Relaxed structures: AuAsO2

In AuAsO2, a fraction x of the Au atoms was replaced by Ag. Every composition used one cell of 8 atoms with 2 of these sites, and the atoms and the lattice relaxed.

AuAsO2 (P21/m), relaxed in LDA (VASP):
{"group": "P2_1/m", "cell": {"a": 5.975, "b": 3.04, "c": 6.538, "beta": 112.8}, "sites": [["As", "2e", 0.2474, 0.25, 0.1704], ["Au", "2e", 0.2051, 0.75, 0.6418], ["O", "2e", 0.0859, 0.75, 0.8932], ["O", "2e", 0.2907, 0.75, 0.368]]}

AuAsO2 (P21/m), relaxed in r2SCAN (our DFT code):
{"group": "P2_1/m", "cell": {"a": 6.116, "b": 3.02, "c": 7.005, "beta": 104.73}, "sites": [["As", "2e", 0.2306, 0.25, 0.1727], ["Au", "2e", 0.1933, 0.75, 0.615], ["O", "2e", 0.0597, 0.75, 0.8554], ["O", "2e", 0.2961, 0.75, 0.3509]]}

AuAsO2 (P21/m), relaxed in optB88-vdW (SIESTA):
{"group": "P2_1/m", "cell": {"a": 5.858, "b": 3.133, "c": 6.754, "beta": 104.92}, "sites": [["As", "2e", 0.2436, 0.25, 0.1421], ["Au", "2e", 0.2055, 0.75, 0.6145], ["O", "2e", 0.0839, 0.75, 0.8791], ["O", "2e", 0.3038, 0.75, 0.3343]]}

AgAuAs2O4 (Pm), relaxed in PBEsol (our DFT code):
{"group": "Pm", "cell": {"a": 5.631, "b": 3.054, "c": 6.689, "beta": 100.0}, "sites": [["Ag", "1b", 0.215, 0.5, 0.5982], ["As", "1a", 0.2419, 0, 0.1223], ["As", "1b", 0.7558, 0.5, 0.8766], ["Au", "1a", 0.8063, 0, 0.4108], ["O", "1a", 0.6861, 0, 0.6852], ["O", "1a", 0.9203, 0, 0.1378], ["O", "1b", 0.0679, 0.5, 0.8678], ["O", "1b", 0.3065, 0.5, 0.3014]]}

AgAuAs2O4 (Pm), relaxed in LDA (VASP):
{"group": "Pm", "cell": {"a": 5.488, "b": 3.036, "c": 6.546, "beta": 101.69}, "sites": [["Ag", "1b", 0.2193, 0.5, 0.6032], ["As", "1a", 0.2529, 0, 0.1202], ["As", "1b", 0.7476, 0.5, 0.88], ["Au", "1a", 0.8012, 0, 0.4056], ["O", "1a", 0.6817, 0, 0.6818], ["O", "1a", 0.9162, 0, 0.1303], ["O", "1b", 0.0731, 0.5, 0.8729], ["O", "1b", 0.3081, 0.5, 0.3059]]}

AgAuAs2O4 (Pm), relaxed in HSE06 (VASP):
{"group": "Pm", "cell": {"a": 5.955, "b": 3.043, "c": 6.993, "beta": 93.63}, "sites": [["Ag", "1b", 0.2092, 0.5, 0.5827], ["As", "1a", 0.2221, 0, 0.1253], ["As", "1b", 0.7702, 0.5, 0.8708], ["Au", "1a", 0.8152, 0, 0.4264], ["O", "1a", 0.7018, 0, 0.7012], ["O", "1a", 0.9343, 0, 0.1605], ["O", "1b", 0.0535, 0.5, 0.8487], ["O", "1b", 0.2935, 0.5, 0.2845]]}

AgAuAs2O4 (Pm), relaxed in optB88-vdW (SIESTA):
{"group": "Pm", "cell": {"a": 5.472, "b": 3.131, "c": 6.864, "beta": 96.6}, "sites": [["Ag", "1b", 0.2288, 0.5, 0.5868], ["As", "1a", 0.2469, 0, 0.1088], ["As", "1b", 0.7506, 0.5, 0.8913], ["Au", "1a", 0.7985, 0, 0.4223], ["O", "1a", 0.6696, 0, 0.7016], ["O", "1a", 0.9106, 0, 0.1398], ["O", "1b", 0.0751, 0.5, 0.8648], ["O", "1b", 0.3199, 0.5, 0.2846]]}

AgAsO2 (P21/m), unstable to distortion according to a learned potential, relaxed in r2SCAN (our DFT code) (doubtful: it relaxed to a cell whose proportions differ from the given one's by over 8%):
{"group": "P2_1/m", "cell": {"a": 5.464, "b": 3.007, "c": 7.23, "beta": 96.38}, "sites": [["Ag", "2e", 0.2115, 0.75, 0.5803], ["As", "2e", 0.2529, 0.25, 0.1415], ["O", "2e", 0.0515, 0.75, 0.8333], ["O", "2e", 0.3458, 0.75, 0.3059]]}

AgAsO2 (P21/m), unstable to distortion according to a learned potential, relaxed in HSE06 (VASP):
{"group": "P2_1/m", "cell": {"a": 5.69, "b": 3.041, "c": 7.032, "beta": 96.57}, "sites": [["Ag", "2e", 0.2103, 0.75, 0.584], ["As", "2e", 0.2382, 0.25, 0.1326], ["O", "2e", 0.0579, 0.75, 0.8429], ["O", "2e", 0.3198, 0.75, 0.2991]]}
